Relaxed structures: SrMnP

Hydrostatic pressure was applied to SrMnP. The atoms and the lattice relaxed at each pressure.

SrMnP (P4/nmm), spin-polarized, relaxed in PBEsol (VASP):
{"group": "P4/nmm", "origin": 2, "cell": {"a": 3.745, "c": 9.189}, "sites": [["Mn", "2a", 0.25, 0.75, 0], ["P", "2c", 0.25, 0.25, 0.14], ["Sr", "2c", 0.25, 0.25, 0.697]]}

SrMnP (P4/nmm), spin-polarized, relaxed in LDA (our DFT code):
{"group": "P4/nmm", "origin": 2, "cell": {"a": 3.718, "c": 8.995}, "sites": [["Mn", "2a", 0.25, 0.75, 0], ["P", "2c", 0.25, 0.25, 0.1387], ["Sr", "2c", 0.25, 0.25, 0.6954]]}

SrMnP (P4/nmm), spin-polarized, relaxed in HSE06 (our DFT code) (doubtful):
{"group": "P4/nmm", "origin": 2, "cell": {"a": 4.065, "c": 9.392}, "sites": [["Mn", "2a", 0.25, 0.75, 0], ["P", "2c", 0.25, 0.25, 0.1683], ["Sr", "2c", 0.25, 0.25, 0.7005]]}

SrMnP (P4/nmm), at 1.5 GPa, spin-polarized, relaxed in PBEsol (VASP):
{"group": "P4/nmm", "origin": 2, "cell": {"a": 3.728, "c": 8.962}, "sites": [["Mn", "2a", 0.25, 0.75, 0], ["P", "2c", 0.25, 0.25, 0.1437], ["Sr", "2c", 0.25, 0.25, 0.6912]]}

SrMnP (P4/nmm), at 1.5 GPa, spin-polarized, relaxed in LDA (our DFT code):
{"group": "P4/nmm", "origin": 2, "cell": {"a": 3.702, "c": 8.786}, "sites": [["Mn", "2a", 0.25, 0.75, 0], ["P", "2c", 0.25, 0.25, 0.1424], ["Sr", "2c", 0.25, 0.25, 0.69]]}

SrMnP (P4/nmm), at 1.5 GPa, spin-polarized, relaxed in r2SCAN (our DFT code) (doubtful):
{"group": "P4/nmm", "origin": 2, "cell": {"a": 3.759, "c": 9.246}, "sites": [["Mn", "2a", 0.25, 0.75, 0], ["P", "2c", 0.25, 0.25, 0.1471], ["Sr", "2c", 0.25, 0.25, 0.6948]]}

SrMnP (P4/nmm), at 3 GPa, spin-polarized, relaxed in PBEsol (VASP):
{"group": "P4/nmm", "origin": 2, "cell": {"a": 3.714, "c": 8.763}, "sites": [["Mn", "2a", 0.25, 0.75, 0], ["P", "2c", 0.25, 0.25, 0.1472], ["Sr", "2c", 0.25, 0.25, 0.6867]]}

SrMnP (P4/nmm), at 3 GPa, spin-polarized, relaxed in LDA (our DFT code):
{"group": "P4/nmm", "origin": 2, "cell": {"a": 3.688, "c": 8.598}, "sites": [["Mn", "2a", 0.25, 0.75, 0], ["P", "2c", 0.25, 0.25, 0.1459], ["Sr", "2c", 0.25, 0.25, 0.6855]]}

SrMnP (P4/nmm), at 3 GPa, spin-polarized, relaxed in r2SCAN (our DFT code) (doubtful):
{"group": "P4/nmm", "origin": 2, "cell": {"a": 3.747, "c": 9.004}, "sites": [["Mn", "2a", 0.25, 0.75, 0], ["P", "2c", 0.25, 0.25, 0.1501], ["Sr", "2c", 0.25, 0.25, 0.69]]}

SrMnP (P4/nmm), at 4.5 GPa, spin-polarized, relaxed in PBEsol (VASP):
{"group": "P4/nmm", "origin": 2, "cell": {"a": 3.702, "c": 8.577}, "sites": [["Mn", "2a", 0.25, 0.75, 0], ["P", "2c", 0.25, 0.25, 0.1506], ["Sr", "2c", 0.25, 0.25, 0.6827]]}

SrMnP (P4/nmm), at 4.5 GPa, spin-polarized, relaxed in LDA (our DFT code):
{"group": "P4/nmm", "origin": 2, "cell": {"a": 3.679, "c": 8.4}, "sites": [["Mn", "2a", 0.25, 0.75, 0], ["P", "2c", 0.25, 0.25, 0.1494], ["Sr", "2c", 0.25, 0.25, 0.6813]]}

SrMnP (P4/nmm), at 4.5 GPa, spin-polarized, relaxed in r2SCAN (our DFT code):
{"group": "P4/nmm", "origin": 2, "cell": {"a": 3.738, "c": 8.775}, "sites": [["Mn", "2a", 0.25, 0.75, 0], ["P", "2c", 0.25, 0.25, 0.1533], ["Sr", "2c", 0.25, 0.25, 0.6858]]}
